Relaxed structures: Pb3Ge2Si

Hydrostatic pressure was applied to Pb3Ge2Si. The atoms and the lattice relaxed at each pressure.

Pb3Ge2Si (P3m1), at 0.5 GPa, relaxed in PBE (Quantum ESPRESSO):
{"group": "P3m1", "cell": {"a": 4.497, "c": 11.032}, "sites": [["Ge", "1b", "1/3", "2/3", 0.6682], ["Ge", "1c", "2/3", "1/3", 0.3312], ["Pb", "1a", 0, 0, 0.7543], ["Pb", "1b", "1/3", "2/3", 0.4169], ["Pb", "1c", "2/3", "1/3", 0.0791], ["Si", "1a", 0, 0, 0.0004]]}

Pb3Ge2Si (P3m1), at 1 GPa, relaxed in PBE (Quantum ESPRESSO):
{"group": "P3m1", "cell": {"a": 4.478, "c": 10.989}, "sites": [["Ge", "1b", "1/3", "2/3", 0.6681], ["Ge", "1c", "2/3", "1/3", 0.3311], ["Pb", "1a", 0, 0, 0.7543], ["Pb", "1b", "1/3", "2/3", 0.4169], ["Pb", "1c", "2/3", "1/3", 0.0792], ["Si", "1a", 0, 0, 0.0004]]}

Pb3Ge2Si (P3m1), at 1.5 GPa, relaxed in PBE (Quantum ESPRESSO):
{"group": "P3m1", "cell": {"a": 4.46, "c": 10.948}, "sites": [["Ge", "1b", "1/3", "2/3", 0.668], ["Ge", "1c", "2/3", "1/3", 0.3311], ["Pb", "1a", 0, 0, 0.7544], ["Pb", "1b", "1/3", "2/3", 0.4169], ["Pb", "1c", "2/3", "1/3", 0.0792], ["Si", "1a", 0, 0, 0.0004]]}
